Relaxed structures: Mg2TiRh4In

In Mg2TiRh4In, one In atom in 4 was replaced by Si, Ga or Sn. All runs used one cell of 32 atoms, in which the atoms and the lattice relaxed.

Mg2TiRh4In (P4/mmm), relaxed in HSE06:
{"group": "P4/mmm", "cell": {"a": 4.357, "c": 6.275}, "sites": [["In", "1c", 0.5, 0.5, 0], ["Mg", "1a", 0, 0, 0], ["Mg", "1d", 0.5, 0.5, 0.5], ["Rh", "4i", 0, 0.5, 0.2614], ["Ti", "1b", 0, 0, 0.5]]}

Mg2TiRh4In (P4/mmm), relaxed in HSE03:
{"group": "P4/mmm", "cell": {"a": 4.36, "c": 6.282}, "sites": [["In", "1c", 0.5, 0.5, 0], ["Mg", "1a", 0, 0, 0], ["Mg", "1d", 0.5, 0.5, 0.5], ["Rh", "4i", 0, 0.5, 0.2615], ["Ti", "1b", 0, 0, 0.5]]}

Si substituting for In in Mg2TiRh4In (P4/mmm), 1 in 4, relaxed in r2SCAN:
{"group": "I4/mmm", "cell": {"a": 8.697, "c": 12.447}, "sites": [["In", "2a", 0, 0, 0], ["In", "4c", 0, 0.5, 0], ["Mg", "4d", 0, 0.5, 0.25], ["Mg", "4e", 0, 0, 0.2497], ["Mg", "8h", 0.2489, 0.2489, 0], ["Rh", "16n", 0, 0.2398, 0.3762], ["Rh", "16n", 0, 0.2504, 0.131], ["Si", "2b", 0, 0, 0.5], ["Ti", "8f", 0.25, 0.25, 0.25]]}

Si substituting for In in Mg2TiRh4In (P4/mmm), 1 in 4, relaxed in PBEsol:
{"group": "I4/mmm", "cell": {"a": 8.659, "c": 12.406}, "sites": [["In", "2a", 0, 0, 0], ["In", "4c", 0, 0.5, 0], ["Mg", "4d", 0, 0.5, 0.25], ["Mg", "4e", 0, 0, 0.2495], ["Mg", "8h", 0.2485, 0.2485, 0], ["Rh", "16n", 0, 0.2399, 0.3761], ["Rh", "16n", 0, 0.2504, 0.131], ["Si", "2b", 0, 0, 0.5], ["Ti", "8f", 0.25, 0.25, 0.25]]}

Si substituting for In in Mg2TiRh4In (P4/mmm), 1 in 4, relaxed in r2SCAN+D3(BJ):
{"group": "I4/mmm", "cell": {"a": 8.648, "c": 12.374}, "sites": [["In", "2a", 0, 0, 0], ["In", "4c", 0, 0.5, 0], ["Mg", "4d", 0, 0.5, 0.25], ["Mg", "4e", 0, 0, 0.2497], ["Mg", "8h", 0.2489, 0.2489, 0], ["Rh", "16n", 0, 0.24, 0.3762], ["Rh", "16n", 0, 0.2504, 0.1308], ["Si", "2b", 0, 0, 0.5], ["Ti", "8f", 0.25, 0.25, 0.25]]}

Si substituting for In in Mg2TiRh4In (P4/mmm), 1 in 4, relaxed in HSE06:
{"group": "I4/mmm", "cell": {"a": 8.672, "c": 12.407}, "sites": [["In", "2a", 0, 0, 0], ["In", "4c", 0, 0.5, 0], ["Mg", "4d", 0, 0.5, 0.25], ["Mg", "4e", 0, 0, 0.2497], ["Mg", "8h", 0.2489, 0.2489, 0], ["Rh", "16n", 0, 0.2398, 0.3759], ["Rh", "16n", 0, 0.2503, 0.1313], ["Si", "2b", 0, 0, 0.5], ["Ti", "8f", 0.25, 0.25, 0.25]]}

Ga substituting for In in Mg2TiRh4In (P4/mmm), 1 in 4, relaxed in r2SCAN:
{"group": "I4/mmm", "cell": {"a": 8.71, "c": 12.489}, "sites": [["Ga", "2b", 0, 0, 0.5], ["In", "2a", 0, 0, 0], ["In", "4c", 0, 0.5, 0], ["Mg", "4d", 0, 0.5, 0.25], ["Mg", "4e", 0, 0, 0.2506], ["Mg", "8h", 0.2494, 0.2494, 0.5], ["Rh", "16n", 0, 0.2447, 0.373], ["Rh", "16n", 0, 0.25, 0.1305], ["Ti", "8f", 0.25, 0.25, 0.25]]}

Ga substituting for In in Mg2TiRh4In (P4/mmm), 1 in 4, relaxed in PBEsol:
{"group": "I4/mmm", "cell": {"a": 8.671, "c": 12.449}, "sites": [["Ga", "2b", 0, 0, 0.5], ["In", "2a", 0, 0, 0], ["In", "4c", 0, 0.5, 0], ["Mg", "4d", 0, 0.5, 0.25], ["Mg", "4e", 0, 0, 0.2504], ["Mg", "8h", 0.2497, 0.2497, 0.5], ["Rh", "16n", 0, 0.2448, 0.373], ["Rh", "16n", 0, 0.25, 0.1306], ["Ti", "8f", 0.25, 0.25, 0.25]]}

Ga substituting for In in Mg2TiRh4In (P4/mmm), 1 in 4, relaxed in r2SCAN+D3(BJ):
{"group": "I4/mmm", "cell": {"a": 8.662, "c": 12.412}, "sites": [["Ga", "2a", 0, 0, 0], ["In", "2b", 0, 0, 0.5], ["In", "4c", 0, 0.5, 0], ["Mg", "4d", 0, 0.5, 0.25], ["Mg", "4e", 0, 0, 0.2495], ["Mg", "8h", 0.2495, 0.2495, 0], ["Rh", "16n", 0, 0.2447, 0.1268], ["Rh", "16n", 0, 0.25, 0.3696], ["Ti", "8f", 0.25, 0.25, 0.25]]}

Ga substituting for In in Mg2TiRh4In (P4/mmm), 1 in 4, relaxed in HSE06:
{"group": "I4/mmm", "cell": {"a": 8.687, "c": 12.453}, "sites": [["Ga", "2b", 0, 0, 0.5], ["In", "2a", 0, 0, 0], ["In", "4c", 0, 0.5, 0], ["Mg", "4d", 0, 0.5, 0.25], ["Mg", "4e", 0, 0, 0.2506], ["Mg", "8h", 0.2493, 0.2493, 0.5], ["Rh", "16n", 0, 0.245, 0.3726], ["Rh", "16n", 0, 0.2499, 0.1308], ["Ti", "8f", 0.25, 0.25, 0.25]]}

Sn substituting for In in Mg2TiRh4In (P4/mmm), 1 in 4, relaxed in r2SCAN:
{"group": "I4/mmm", "cell": {"a": 8.734, "c": 12.592}, "sites": [["In", "2a", 0, 0, 0], ["In", "4c", 0, 0.5, 0], ["Mg", "4d", 0, 0.5, 0.25], ["Mg", "4e", 0, 0, 0.2489], ["Mg", "8h", 0.2484, 0.2484, 0], ["Rh", "16n", 0, 0.2479, 0.3709], ["Rh", "16n", 0, 0.2504, 0.1308], ["Sn", "2b", 0, 0, 0.5], ["Ti", "8f", 0.25, 0.25, 0.25]]}

Sn substituting for In in Mg2TiRh4In (P4/mmm), 1 in 4, relaxed in PBEsol:
{"group": "I4/mmm", "cell": {"a": 8.692, "c": 12.555}, "sites": [["In", "2a", 0, 0, 0], ["In", "4c", 0, 0.5, 0], ["Mg", "4d", 0, 0.5, 0.25], ["Mg", "4e", 0, 0, 0.2489], ["Mg", "8h", 0.2483, 0.2483, 0], ["Rh", "16n", 0, 0.248, 0.3708], ["Rh", "16n", 0, 0.2504, 0.1309], ["Sn", "2b", 0, 0, 0.5], ["Ti", "8f", 0.25, 0.25, 0.25]]}

Sn substituting for In in Mg2TiRh4In (P4/mmm), 1 in 4, relaxed in r2SCAN+D3(BJ):
{"group": "I4/mmm", "cell": {"a": 8.684, "c": 12.518}, "sites": [["In", "2a", 0, 0, 0], ["In", "4c", 0, 0.5, 0], ["Mg", "4d", 0, 0.5, 0.25], ["Mg", "4e", 0, 0, 0.249], ["Mg", "8h", 0.2484, 0.2484, 0], ["Rh", "16n", 0, 0.248, 0.371], ["Rh", "16n", 0, 0.2504, 0.1306], ["Sn", "2b", 0, 0, 0.5], ["Ti", "8f", 0.25, 0.25, 0.25]]}

Sn substituting for In in Mg2TiRh4In (P4/mmm), 1 in 4, relaxed in HSE06:
{"group": "I4/mmm", "cell": {"a": 8.709, "c": 12.549}, "sites": [["In", "2a", 0, 0, 0], ["In", "4c", 0, 0.5, 0], ["Mg", "4d", 0, 0.5, 0.25], ["Mg", "4e", 0, 0, 0.2489], ["Mg", "8h", 0.2483, 0.2483, 0], ["Rh", "16n", 0, 0.2477, 0.3707], ["Rh", "16n", 0, 0.2504, 0.1311], ["Sn", "2b", 0, 0, 0.5], ["Ti", "8f", 0.25, 0.25, 0.25]]}

Sn substituting for In in Mg2TiRh4In (P4/mmm), 1 in 4, relaxed in HSE03:
{"group": "I4/mmm", "cell": {"a": 8.716, "c": 12.563}, "sites": [["In", "2a", 0, 0, 0], ["In", "4c", 0, 0.5, 0], ["Mg", "4d", 0, 0.5, 0.25], ["Mg", "4e", 0, 0, 0.2489], ["Mg", "8h", 0.2483, 0.2483, 0], ["Rh", "16n", 0, 0.2477, 0.3706], ["Rh", "16n", 0, 0.2504, 0.1312], ["Sn", "2b", 0, 0, 0.5], ["Ti", "8f", 0.25, 0.25, 0.25]]}
